Relaxed structures: Ba4Pt

Biaxial strain was applied to Ba4Pt in the (001) plane. Positive strain is tensile. The atoms and the rest of the lattice relaxed, so that the only stress is the imposed one.

Ba4Pt (Pm-3m), relaxed in r2SCAN+rVV10:
{"group": "Pm-3m", "cell": {"a": 6.321}, "sites": [["Ba", "1a", 0, 0, 0], ["Ba", "3c", 0, 0.5, 0.5], ["Pt", "1b", 0.5, 0.5, 0.5]]}

Ba4Pt (Pm-3m), -0.75% biaxial strain in the (001) plane, relaxed in r2SCAN:
{"group": "P4/mmm", "cell": {"a": 6.328, "c": 6.406}, "sites": [["Ba", "1a", 0, 0, 0], ["Ba", "1c", 0.5, 0.5, 0], ["Ba", "2e", 0, 0.5, 0.5], ["Pt", "1d", 0.5, 0.5, 0.5]]}

Ba4Pt (Pm-3m), -0.75% biaxial strain in the (001) plane, relaxed in PBEsol:
{"group": "P4/mmm", "cell": {"a": 6.184, "c": 6.257}, "sites": [["Ba", "1a", 0, 0, 0], ["Ba", "1c", 0.5, 0.5, 0], ["Ba", "2e", 0, 0.5, 0.5], ["Pt", "1d", 0.5, 0.5, 0.5]]}

Ba4Pt (Pm-3m), -0.75% biaxial strain in the (001) plane, relaxed in r2SCAN+rVV10:
{"group": "P4/mmm", "cell": {"a": 6.274, "c": 6.351}, "sites": [["Ba", "1a", 0, 0, 0], ["Ba", "1c", 0.5, 0.5, 0], ["Ba", "2e", 0, 0.5, 0.5], ["Pt", "1d", 0.5, 0.5, 0.5]]}

Ba4Pt (Pm-3m), -0.75% biaxial strain in the (001) plane, relaxed in HSE06:
{"group": "P4/mmm", "cell": {"a": 6.366, "c": 6.447}, "sites": [["Ba", "1a", 0, 0, 0], ["Ba", "1c", 0.5, 0.5, 0], ["Ba", "2e", 0, 0.5, 0.5], ["Pt", "1d", 0.5, 0.5, 0.5]]}

Ba4Pt (Pm-3m), -0.75% biaxial strain in the (001) plane, relaxed in HISS:
{"group": "P4/mmm", "cell": {"a": 6.382, "c": 6.464}, "sites": [["Ba", "1a", 0, 0, 0], ["Ba", "1c", 0.5, 0.5, 0], ["Ba", "2e", 0, 0.5, 0.5], ["Pt", "1d", 0.5, 0.5, 0.5]]}

Ba4Pt (Pm-3m), +0.75% biaxial strain in the (001) plane, relaxed in r2SCAN:
{"group": "P4/mmm", "cell": {"a": 6.424, "c": 6.344}, "sites": [["Ba", "1a", 0, 0, 0], ["Ba", "1c", 0.5, 0.5, 0], ["Ba", "2e", 0, 0.5, 0.5], ["Pt", "1d", 0.5, 0.5, 0.5]]}

Ba4Pt (Pm-3m), +0.75% biaxial strain in the (001) plane, relaxed in PBEsol:
{"group": "P4/mmm", "cell": {"a": 6.277, "c": 6.205}, "sites": [["Ba", "1a", 0, 0, 0], ["Ba", "1c", 0.5, 0.5, 0], ["Ba", "2e", 0, 0.5, 0.5], ["Pt", "1d", 0.5, 0.5, 0.5]]}

Ba4Pt (Pm-3m), +0.75% biaxial strain in the (001) plane, relaxed in r2SCAN+rVV10:
{"group": "P4/mmm", "cell": {"a": 6.369, "c": 6.293}, "sites": [["Ba", "1a", 0, 0, 0], ["Ba", "1c", 0.5, 0.5, 0], ["Ba", "2e", 0, 0.5, 0.5], ["Pt", "1d", 0.5, 0.5, 0.5]]}

Ba4Pt (Pm-3m), +0.75% biaxial strain in the (001) plane, relaxed in HSE06:
{"group": "P4/mmm", "cell": {"a": 6.462, "c": 6.382}, "sites": [["Ba", "1a", 0, 0, 0], ["Ba", "1c", 0.5, 0.5, 0], ["Ba", "2e", 0, 0.5, 0.5], ["Pt", "1d", 0.5, 0.5, 0.5]]}

Ba4Pt (Pm-3m), +0.75% biaxial strain in the (001) plane, relaxed in HISS:
{"group": "P4/mmm", "cell": {"a": 6.479, "c": 6.398}, "sites": [["Ba", "1a", 0, 0, 0], ["Ba", "1c", 0.5, 0.5, 0], ["Ba", "2e", 0, 0.5, 0.5], ["Pt", "1d", 0.5, 0.5, 0.5]]}

Ba4Pt (Pm-3m), +1.5% biaxial strain in the (001) plane, relaxed in r2SCAN:
{"group": "P4/mmm", "cell": {"a": 6.472, "c": 6.315}, "sites": [["Ba", "1a", 0, 0, 0], ["Ba", "1c", 0.5, 0.5, 0], ["Ba", "2e", 0, 0.5, 0.5], ["Pt", "1d", 0.5, 0.5, 0.5]]}

Ba4Pt (Pm-3m), +1.5% biaxial strain in the (001) plane, relaxed in PBEsol:
{"group": "P4/mmm", "cell": {"a": 6.324, "c": 6.179}, "sites": [["Ba", "1a", 0, 0, 0], ["Ba", "1c", 0.5, 0.5, 0], ["Ba", "2e", 0, 0.5, 0.5], ["Pt", "1d", 0.5, 0.5, 0.5]]}

Ba4Pt (Pm-3m), +1.5% biaxial strain in the (001) plane, relaxed in r2SCAN+rVV10:
{"group": "P4/mmm", "cell": {"a": 6.416, "c": 6.265}, "sites": [["Ba", "1a", 0, 0, 0], ["Ba", "1c", 0.5, 0.5, 0], ["Ba", "2e", 0, 0.5, 0.5], ["Pt", "1d", 0.5, 0.5, 0.5]]}

Ba4Pt (Pm-3m), +1.5% biaxial strain in the (001) plane, relaxed in HSE06:
{"group": "P4/mmm", "cell": {"a": 6.51, "c": 6.35}, "sites": [["Ba", "1a", 0, 0, 0], ["Ba", "1c", 0.5, 0.5, 0], ["Ba", "2e", 0, 0.5, 0.5], ["Pt", "1d", 0.5, 0.5, 0.5]]}

Ba4Pt (Pm-3m), +1.5% biaxial strain in the (001) plane, relaxed in HISS:
{"group": "P4/mmm", "cell": {"a": 6.527, "c": 6.366}, "sites": [["Ba", "1a", 0, 0, 0], ["Ba", "1c", 0.5, 0.5, 0], ["Ba", "2e", 0, 0.5, 0.5], ["Pt", "1d", 0.5, 0.5, 0.5]]}

Ba4Pt (Pm-3m), +1.5% biaxial strain in the (001) plane, other dimensions held, relaxed in r2SCAN:
{"group": "P4/mmm", "cell": {"a": 6.472, "c": 6.376}, "sites": [["Ba", "1a", 0, 0, 0], ["Ba", "1c", 0.5, 0.5, 0], ["Ba", "2e", 0, 0.5, 0.5], ["Pt", "1d", 0.5, 0.5, 0.5]]}

Ba4Pt (Pm-3m), +1.5% biaxial strain in the (001) plane, other dimensions held, relaxed in PBEsol:
{"group": "P4/mmm", "cell": {"a": 6.324, "c": 6.231}, "sites": [["Ba", "1a", 0, 0, 0], ["Ba", "1c", 0.5, 0.5, 0], ["Ba", "2e", 0, 0.5, 0.5], ["Pt", "1d", 0.5, 0.5, 0.5]]}

Ba4Pt (Pm-3m), +1.5% biaxial strain in the (001) plane, other dimensions held, relaxed in r2SCAN+rVV10:
{"group": "P4/mmm", "cell": {"a": 6.416, "c": 6.321}, "sites": [["Ba", "1a", 0, 0, 0], ["Ba", "1c", 0.5, 0.5, 0], ["Ba", "2e", 0, 0.5, 0.5], ["Pt", "1d", 0.5, 0.5, 0.5]]}

Ba4Pt (Pm-3m), +1.5% biaxial strain in the (001) plane, other dimensions held, relaxed in HSE06:
{"group": "P4/mmm", "cell": {"a": 6.51, "c": 6.414}, "sites": [["Ba", "1a", 0, 0, 0], ["Ba", "1c", 0.5, 0.5, 0], ["Ba", "2e", 0, 0.5, 0.5], ["Pt", "1d", 0.5, 0.5, 0.5]]}

Ba4Pt (Pm-3m), +1.5% biaxial strain in the (001) plane, other dimensions held, relaxed in HISS:
{"group": "P4/mmm", "cell": {"a": 6.527, "c": 6.431}, "sites": [["Ba", "1a", 0, 0, 0], ["Ba", "1c", 0.5, 0.5, 0], ["Ba", "2e", 0, 0.5, 0.5], ["Pt", "1d", 0.5, 0.5, 0.5]]}
